Relaxed structures: Mn3BiO8

In Mn3BiO8, one O atom in 16 (next to 3 Mn) was replaced by C or F. All runs used one cell of 24 atoms, in which the atoms and the lattice relaxed.

Mn3BiO8 (R-3m), spin-polarized, relaxed in PBE (VASP):
{"group": "R-3m", "cell": {"a": 5.718, "c": 16.608}, "sites": [["Bi", "3b", 0, 0, 0.5], ["Mn", "9e", 0, 0.5, 0], ["O", "6c", 0, 0, 0.2732], ["O", "18h", 0.0233, 0.5116, 0.2702]]}

C substituting for O (next to 3 Mn) in Mn3BiO8 (R-3m), 1 in 16, spin-polarized, relaxed in PBE (VASP):
{"group": "R3m", "cell": {"a": 5.729, "c": 33.09}, "sites": [["Bi", "3a", 0, 0, 0.2502], ["Bi", "3a", 0, 0, 0.7506], ["C", "3a", 0, 0, 0.8622], ["Mn", "9b", 0.0043, 0.5022, 0.5009], ["Mn", "9b", 0.1669, 0.3338, 0.3334], ["O", "3a", 0, 0, 0.1352], ["O", "3a", 0, 0, 0.3633], ["O", "3a", 0, 0, 0.6365], ["O", "9b", 0.024, 0.512, 0.8652], ["O", "9b", 0.0242, 0.5121, 0.3649], ["O", "9b", 0.1773, 0.3547, 0.4681], ["O", "9b", 0.1783, 0.3565, 0.9682]]}

F substituting for O (next to 3 Mn) in Mn3BiO8 (R-3m), 1 in 16, spin-polarized, relaxed in PBE (VASP) (doubtful):
{"group": "R3m", "cell": {"a": 5.758, "c": 33.762}, "sites": [["Bi", "3a", 0, 0, 0.253], ["Bi", "3a", 0, 0, 0.7492], ["F", "3a", 0, 0, 0.8655], ["Mn", "9b", 0.1668, 0.3336, 0.3345], ["Mn", "9b", 0.1715, 0.343, 0.8313], ["O", "3a", 0, 0, 0.1353], ["O", "3a", 0, 0, 0.3639], ["O", "3a", 0, 0, 0.6384], ["O", "9b", 0.0236, 0.5118, 0.3654], ["O", "9b", 0.0289, 0.5144, 0.8618], ["O", "9b", 0.1792, 0.3584, 0.9699], ["O", "9b", 0.1806, 0.3611, 0.4686]]}
